GaBAl2N2P2 (Pm)

GaBAl2N2P2 was modelled from GaAlNP (Pmc21; itself made from GaN by substitution) by replacing 50% of the Ga by B in an ordered pattern.

Structure relaxed by PBEsol in the program VASP. Also run on that structure: G0W0@PBE (VASP). Relaxed separately: the machine-learned potential PET-OMAD-S.

Computing times, on virtual CPUs of a shared server
Method | k-points | One run
PBEsol (VASP) | 7×4×5 | not given
rSCAN (GPAW) | 7×4×5 | 3.9 min on 2 CPUs
HSE06@PBE (GPAW) | 4×2×3 | 44 s on 2 CPUs
G0W0@PBE (VASP) | 3×2×2 | not given
PET-OMAD-S | n/a | under 1 s on 1 CPU
One run is the wall time to compute the 8-atom cell from scratch, at fixed geometry with those k-points, plus any analysis of its bands, orbitals and charges, which differs between methods.

The G0W0@PBE gap is rough, as its k-mesh is coarse. The formation energy's elemental references include orthorhombic P.

Property | PBEsol | G0W0@PBE | PET-OMAD-S
Band gap (eV) | 0.77 | 1.71 | n/a
Formation energy (eV/atom) | −0.583 | n/a | −0.585
Volume per atom (Å³) | 13.21 | n/a | 13.21
Bulk modulus (GPa) | 142 | n/a | 138

In PBEsol the gap is indirect; the valence edge is mainly P p.

At 0 K, PBEsol finds no imaginary vibration at the zone centre. Its PBEsol energy of mixing from GaAlNP and BAlNP in the Pmc21 structure is +35 meV/atom.

The crystal is monoclinic (Pm). Its primitive cell in JSON:
{"lattice_angstrom": [[3.3615, 0.0, 0.0], [0.0, 5.874, -0.1433], [0.0, -0.1344, 5.3559]], "species": ["N", "N", "Al", "Al", "P", "P", "B", "Ga"], "fractional": [[0.0, 0.345, 0.6693], [0.0, 0.6197, 0.0923], [0.5, 0.2211, 0.5553], [0.5, 0.7839, 0.0379], [0.5, 0.2057, 0.1078], [0.5, 0.8358, 0.6095], [0.0, 0.3723, 0.9659], [0.0, 0.6166, 0.4622]]}